Relaxed structures: Ta3NbC4

A uniaxial stress strained Ta3NbC4 along [001]. Positive strain is tensile. Indices refer to the conventional cell of the ordered crystal (Cmmm). On the cubic axes of the simpler crystal in which Nb and Ta aren't told apart, [001] is of the type <110>. The atoms and the rest of the lattice relaxed, so that the only stress is the imposed one.

Ta3NbC4 (Cmmm), -3% uniaxial strain along [001], relaxed in PBE (VASP):
{"group": "Cmmm", "cell": {"a": 6.415, "b": 8.987, "c": 3.07}, "sites": [["C", "4h", 0.2479, 0, 0.5], ["C", "4i", 0, 0.2489, 0], ["Nb", "2b", 0, 0.5, 0], ["Ta", "2a", 0, 0, 0], ["Ta", "4f", 0.25, 0.25, 0.5]]}

Ta3NbC4 (Cmmm), -1.5% uniaxial strain along [001], relaxed in PBE (VASP):
{"group": "Cmmm", "cell": {"a": 6.374, "b": 8.978, "c": 3.117}, "sites": [["C", "4g", 0.2479, 0.5, 0], ["C", "4j", 0, 0.2511, 0.5], ["Nb", "2d", 0, 0, 0.5], ["Ta", "2c", 0, 0.5, 0.5], ["Ta", "4e", 0.25, 0.25, 0]]}

Ta3NbC4 (Cmmm), +1.5% uniaxial strain along [001], relaxed in PBE (VASP):
{"group": "Cmmm", "cell": {"a": 6.302, "b": 8.952, "c": 3.212}, "sites": [["C", "4h", 0.2477, 0, 0.5], ["C", "4i", 0, 0.2489, 0], ["Nb", "2b", 0, 0.5, 0], ["Ta", "2a", 0, 0, 0], ["Ta", "4f", 0.25, 0.25, 0.5]]}

Ta3NbC4 (Cmmm), +3% uniaxial strain along [001], relaxed in PBE (VASP):
{"group": "Cmmm", "cell": {"a": 6.268, "b": 8.935, "c": 3.26}, "sites": [["C", "4h", 0.2475, 0, 0.5], ["C", "4i", 0, 0.2489, 0], ["Nb", "2b", 0, 0.5, 0], ["Ta", "2a", 0, 0, 0], ["Ta", "4f", 0.25, 0.25, 0.5]]}

Ta3NbC4 (Cmmm), +3% uniaxial strain along [001], other dimensions held, relaxed in PBE (VASP):
{"group": "Cmmm", "cell": {"a": 6.337, "b": 8.966, "c": 3.26}, "sites": [["C", "4g", 0.2473, 0.5, 0], ["C", "4j", 0, 0.2512, 0.5], ["Nb", "2d", 0, 0, 0.5], ["Ta", "2c", 0, 0.5, 0.5], ["Ta", "4e", 0.25, 0.25, 0]]}
